Relaxed structures: Mo4S2Se5Te

One point defect at a time was put into Mo4S2Se5Te: Se-on-S antisite (site 2 of 2); Te-on-Mo antisite (next to 2 S, 3 Se and 1 Te); Te-on-Mo antisite (next to 1 S, 3 Se and 2 Te). The perfect cell has 24 atoms. Its lattice was held, and the atoms relaxed.

Mo4S2Se5Te (Pm), relaxed in LDA (CP2K):
{"group": "Pm", "cell": {"a": 5.639, "b": 3.26, "c": 12.846, "beta": 90.45}, "sites": [["Mo", "1a", 0.334, 0, 0.7415], ["Mo", "1a", 0.6776, 0, 0.2618], ["Mo", "1b", 0.1624, 0.5, 0.2627], ["Mo", "1b", 0.8259, 0.5, 0.7412], ["S", "1a", 0.6614, 0, 0.6245], ["S", "1b", 0.8372, 0.5, 0.3795], ["Se", "1a", 0.3409, 0, 0.3893], ["Se", "1a", 0.6672, 0, 0.8728], ["Se", "1b", 0.1604, 0.5, 0.6121], ["Se", "1b", 0.1644, 0.5, 0.8695], ["Se", "1b", 0.8343, 0.5, 0.1302], ["Te", "1a", 0.3343, 0, 0.1148]]}

A neutral Se-on-S antisite (site 2 of 2) in Mo4S2Se5Te (Pm), 24-atom cell, relaxed in r2SCAN+D3(BJ) (our DFT code):
24
Lattice="-5.7025 -3.2946 0.0228 5.7025 -3.2946 -0.0228 -0.0534 -3.2946 13.0796" pbc="T T T"
Te -3.817 -3.293 1.521
Te 1.885 -3.296 1.498
Se -0.965 -4.942 1.695
Se -0.968 -1.647 1.732
Mo 0.898 -4.942 3.39
Mo -1.878 -3.312 3.392
Mo 3.824 -3.277 3.369
Mo 0.917 -1.647 3.392
S -0.963 -4.942 4.903
Se 1.906 -6.588 5.014
Se 4.735 -4.942 5.041
Se 1.906 -3.296 5.014
Se -4.799 -4.942 8.083
Se 0.897 -4.942 8.056
S -1.95 -6.588 8.225
S -1.95 -3.296 8.225
Mo -1.015 -8.237 9.72
Mo -3.823 -6.591 9.736
Mo 1.879 -6.588 9.713
Mo -1.016 -4.942 9.722
Se 0.907 -8.237 11.357
Se -1.929 -6.59 11.411
Se 3.773 -6.589 11.388
Se 0.905 -4.942 11.358

A neutral Se-on-S antisite (site 2 of 2) in Mo4S2Se5Te (Pm), 24-atom cell, relaxed in rVV10 (our DFT code):
24
Lattice="-5.7951 -3.3497 0.0288 5.7951 -3.3497 -0.0288 -0.0675 -3.3497 13.1827" pbc="T T T"
Te 1.912 -3.351 1.493
Te -3.883 -3.348 1.522
Se -0.984 -5.024 1.691
Se -0.988 -1.675 1.733
Mo 0.91 -5.024 3.419
Mo -1.909 -3.369 3.423
Mo 3.886 -3.33 3.395
Mo 0.93 -1.675 3.421
S -0.979 -5.024 4.953
Se 1.938 -6.698 5.071
Se 4.811 -5.024 5.097
Se 1.938 -3.351 5.071
Se -4.89 -5.024 8.131
Se 0.898 -5.024 8.097
S -1.995 -6.699 8.28
S -1.995 -3.35 8.28
Mo -1.045 -8.374 9.794
Mo -3.895 -6.701 9.813
Mo 1.9 -6.697 9.784
Mo -1.046 -5.024 9.795
Se 0.91 -8.374 11.458
Se -1.97 -6.7 11.52
Se 3.825 -6.699 11.491
Se 0.909 -5.024 11.46

A neutral Se-on-S antisite (site 2 of 2) in Mo4S2Se5Te (Pm), 24-atom cell, relaxed in LDA (CP2K):
24
Lattice="-5.6386 -3.2601 0.0218 5.6386 -3.2601 -0.0218 -0.0514 -3.2601 12.846" pbc="T T T"
Te 1.865 -3.261 1.439
Te -3.774 -3.259 1.461
Se -0.952 -4.89 1.647
Se -0.955 -1.63 1.685
Mo 0.889 -4.89 3.346
Mo -1.855 -3.279 3.346
Mo 3.783 -3.241 3.324
Mo 0.908 -1.63 3.347
S -0.95 -4.89 4.855
Se 1.886 -6.519 4.97
Se 4.683 -4.89 4.998
Se 1.886 -3.261 4.97
Se -4.744 -4.89 7.894
Se 0.887 -4.89 7.867
S -1.928 -6.519 8.039
S -1.928 -3.261 8.039
Mo -1.005 -8.15 9.532
Mo -3.779 -6.522 9.55
Mo 1.859 -6.518 9.528
Mo -1.006 -4.89 9.533
Se 0.895 -8.15 11.173
Se -1.907 -6.521 11.228
Se 3.732 -6.519 11.206
Se 0.894 -4.89 11.175

A neutral Te-on-Mo antisite (next to 2 S, 3 Se and 1 Te) in Mo4S2Se5Te (Pm), 24-atom cell, relaxed in r2SCAN+D3(BJ) (our DFT code):
24
Lattice="-5.7025 -3.2946 0.0228 5.7025 -3.2946 -0.0228 -0.0534 -3.2946 13.0796" pbc="T T T"
Te -4.153 -3.295 1.41
Te 1.876 -3.295 1.541
Se -0.935 -5.02 1.598
Se -0.935 -1.57 1.598
Mo 0.84 -4.923 3.417
Mo 3.862 -3.295 3.351
Mo 0.84 -1.666 3.417
Te -1.627 -3.295 3.713
Se 1.901 -3.295 4.984
Se 1.754 -6.589 5.08
S -0.923 -5.146 5.113
S 4.779 -4.738 5.09
Se 0.918 -4.937 8.03
Se -4.785 -4.946 8.053
S -1.936 -6.589 8.201
S -1.928 -3.295 8.194
Mo -0.999 -8.236 9.693
Mo -3.808 -6.589 9.712
Mo 1.898 -6.589 9.675
Mo -0.999 -4.943 9.693
Se 0.925 -8.228 11.324
Se 0.925 -4.95 11.324
Se -1.916 -6.589 11.386
Se 3.786 -6.589 11.36

A neutral Te-on-Mo antisite (next to 2 S, 3 Se and 1 Te) in Mo4S2Se5Te (Pm), 24-atom cell, relaxed in rVV10 (our DFT code):
24
Lattice="-5.7951 -3.3497 0.0288 5.7951 -3.3497 -0.0288 -0.0675 -3.3497 13.1827" pbc="T T T"
Te -4.155 -3.35 1.414
Te 1.899 -3.35 1.535
Se -0.964 -5.103 1.576
Se -0.964 -1.597 1.576
Mo 0.839 -5.017 3.436
Mo 3.935 -3.35 3.367
Mo 0.839 -1.683 3.436
Te -1.677 -3.35 3.757
Se 1.93 -3.35 5.023
S 4.859 -4.808 5.143
Se 1.755 -6.699 5.152
S -0.936 -5.241 5.171
Se -4.874 -5.032 8.106
Se 0.921 -5.017 8.077
S -1.98 -6.699 8.262
S -1.971 -3.35 8.252
Mo 1.92 -6.699 9.748
Mo -1.028 -8.373 9.771
Mo -3.877 -6.699 9.796
Mo -1.028 -5.025 9.771
Se 0.931 -8.365 11.429
Se 0.931 -5.034 11.429
Se -1.953 -6.699 11.499
Se 3.838 -6.699 11.465

A neutral Te-on-Mo antisite (next to 2 S, 3 Se and 1 Te) in Mo4S2Se5Te (Pm), 24-atom cell, relaxed in LDA (CP2K):
24
Lattice="-5.6386 -3.2601 0.0218 5.6386 -3.2601 -0.0218 -0.0514 -3.2601 12.846" pbc="T T T"
Te -4.028 -3.26 1.355
Se -0.927 -4.961 1.537
Te 1.858 -3.26 1.482
Se -0.927 -1.559 1.537
Mo 3.834 -3.26 3.304
Mo 0.827 -4.884 3.364
Mo 0.827 -1.636 3.364
Te -1.694 -3.26 3.649
Se 1.884 -3.26 4.927
S 4.745 -4.669 5.038
Se 1.686 -6.52 5.073
S -0.893 -5.111 5.059
Se 0.91 -4.882 7.847
Se -4.729 -4.898 7.869
S -1.914 -6.52 8.018
S -1.905 -3.26 8.011
Mo -0.988 -8.149 9.508
Mo -3.761 -6.52 9.532
Mo 1.879 -6.52 9.492
Mo -0.988 -4.891 9.508
Se 0.915 -8.141 11.145
Se 0.915 -4.899 11.145
Se -1.889 -6.52 11.206
Se 3.745 -6.52 11.181

A neutral Te-on-Mo antisite (next to 1 S, 3 Se and 2 Te) in Mo4S2Se5Te (Pm), 24-atom cell, relaxed in r2SCAN+D3(BJ) (our DFT code):
24
Lattice="-5.7025 -3.2946 0.0228 5.7025 -3.2946 -0.0228 -0.0534 -3.2946 13.0796" pbc="T T T"
Te -3.733 -3.482 1.417
Te 1.97 -3.107 1.394
Se -0.953 -4.942 1.565
Se -0.969 -1.647 1.706
Mo -1.817 -3.317 3.381
Mo 3.886 -3.272 3.359
Mo 0.869 -1.647 3.409
Te 0.85 -4.942 3.755
S 4.737 -4.942 4.858
S -1.137 -4.942 5.097
Se -3.642 -3.454 5.178
Se 2.061 -3.135 5.155
Se 0.872 -4.942 8.031
Se -4.841 -4.942 8.062
S -1.974 -6.596 8.205
S -1.974 -3.288 8.205
Mo -1.043 -8.237 9.709
Mo -3.85 -6.589 9.708
Mo 1.852 -6.59 9.685
Mo -1.047 -4.942 9.691
Se 0.884 -8.237 11.335
Se 0.87 -4.942 11.32
Se -1.958 -6.584 11.388
Se 3.744 -6.594 11.365

A neutral Te-on-Mo antisite (next to 1 S, 3 Se and 2 Te) in Mo4S2Se5Te (Pm), 24-atom cell, relaxed in rVV10 (our DFT code):
24
Lattice="-5.7951 -3.3497 0.0288 5.7951 -3.3497 -0.0288 -0.0675 -3.3497 13.1827" pbc="T T T"
Te -3.798 -3.521 1.395
Te 1.997 -3.178 1.366
Se -0.951 -5.024 1.571
Se -0.981 -1.675 1.699
Mo -1.855 -3.365 3.406
Mo 3.94 -3.334 3.377
Mo 0.899 -1.675 3.431
Te 0.943 -5.024 3.821
S 4.823 -5.024 4.89
S -1.145 -5.024 5.125
Se 2.108 -3.165 5.239
Se -3.687 -3.534 5.268
Se -4.95 -5.024 8.114
Se 0.86 -5.024 8.073
S -2.031 -6.708 8.263
S -2.031 -3.341 8.263
Mo -1.088 -8.374 9.786
Mo -3.935 -6.699 9.786
Mo 1.86 -6.7 9.758
Mo -1.09 -5.024 9.763
Se 0.875 -8.374 11.438
Se 0.859 -5.024 11.421
Se -2.01 -6.693 11.498
Se 3.785 -6.706 11.469

A neutral Te-on-Mo antisite (next to 1 S, 3 Se and 2 Te) in Mo4S2Se5Te (Pm), 24-atom cell, relaxed in LDA (CP2K):
24
Lattice="-5.6386 -3.2601 0.0218 5.6386 -3.2601 -0.0218 -0.0514 -3.2601 12.846" pbc="T T T"
Te 1.942 -3.132 1.329
Te -3.697 -3.388 1.351
Se -0.961 -4.89 1.517
Se -0.939 -1.63 1.657
Mo -1.802 -3.276 3.338
Mo 3.837 -3.244 3.316
Mo 0.888 -1.63 3.356
Te 0.858 -4.89 3.705
S 4.701 -4.89 4.807
S -1.163 -4.89 5.051
Se -3.585 -3.441 5.148
Se 2.054 -3.079 5.126
Se 0.861 -4.89 7.842
Se -4.791 -4.89 7.874
S -1.953 -6.528 8.018
S -1.953 -3.252 8.018
Mo -1.036 -8.15 9.522
Mo -3.807 -6.52 9.522
Mo 1.832 -6.52 9.5
Mo -1.038 -4.89 9.501
Se 0.872 -8.15 11.15
Se 0.858 -4.89 11.138
Se -1.936 -6.514 11.206
Se 3.702 -6.527 11.184
